Relaxed structures: K3NaAg2SbBi

The K and Na atoms of K3NaAg2SbBi were arranged in different patterns on the sites that they share. All patterns used one cell of 16 atoms with 8 of these sites, and the atoms and the lattice relaxed.

K3NaAg2SbBi (P1), relaxed in PBEsol (VASP):
16
Lattice="0.0116 0.018 -8.1667 -6.1271 5.1168 4.0882 6.1142 5.1144 4.0704" pbc="T T T"
K -0.007 3.4 -4.084
K -3.114 6.971 -1.665
K 3.047 3.254 -1.606
K -3.051 3.364 -1.537
Na 3.142 6.883 -1.534
Bi 6.026 5.186 -1.032
Bi 0.08 4.997 -0.879
Na -0.086 1.719 -0.037
K 0.017 8.415 0.045
Ag -1.553 5.094 1.327
Ag -4.675 5.18 1.293
Ag 4.592 5.241 1.336
Ag 1.63 5.185 1.378
Sb -3.141 4.988 3.47
Sb 3.148 5.184 3.605
K 0.049 6.923 4.203

K3NaAg2SbBi (P1), relaxed in r2SCAN (VASP):
16
Lattice="0.0131 0.0288 -8.2999 -6.1952 5.1316 4.1491 6.1795 5.1274 4.129" pbc="T T T"
K -0.004 3.436 -4.14
K 3.082 3.269 -1.653
K -3.153 6.996 -1.724
K -3.088 3.395 -1.583
Na 3.188 6.9 -1.602
Bi 6.086 5.213 -1.037
Bi 0.085 5.007 -0.877
Na -0.102 1.724 -0.033
K 0.016 8.451 0.057
Ag -1.568 5.104 1.344
Ag -4.73 5.196 1.307
Ag 1.648 5.201 1.402
Ag 4.642 5.257 1.354
Sb -3.178 4.988 3.498
Sb 3.186 5.207 3.644
K 0.049 6.943 4.287

K3NaAg2SbBi (Imm2), relaxed in PBEsol (VASP):
{"group": "Imm2", "cell": {"a": 10.27, "b": 12.224, "c": 8.177}, "sites": [["Ag", "4d", 0, 0.1195, 0.3416], ["Ag", "4d", 0, 0.362, 0.3301], ["Bi", "2a", 0, 0, 0.6302], ["Bi", "2b", 0, 0.5, 0.594], ["K", "4c", 0.1718, 0.5, 0.9958], ["K", "8e", 0.1777, 0.2504, 0.6945], ["Na", "4c", 0.1663, 0, 0.0025], ["Sb", "4d", 0, 0.2341, 0.0622]]}

K3NaAg2SbBi (Imm2), relaxed in r2SCAN (VASP):
{"group": "Imm2", "cell": {"a": 10.311, "b": 12.339, "c": 8.315}, "sites": [["Ag", "4d", 0, 0.1195, 0.3429], ["Ag", "4d", 0, 0.3613, 0.3301], ["Bi", "2a", 0, 0, 0.6289], ["Bi", "2b", 0, 0.5, 0.591], ["K", "4c", 0.1709, 0.5, 0.9947], ["K", "8e", 0.1768, 0.2509, 0.6968], ["Na", "4c", 0.1654, 0, 0.9973], ["Sb", "4d", 0, 0.233, 0.0647]]}
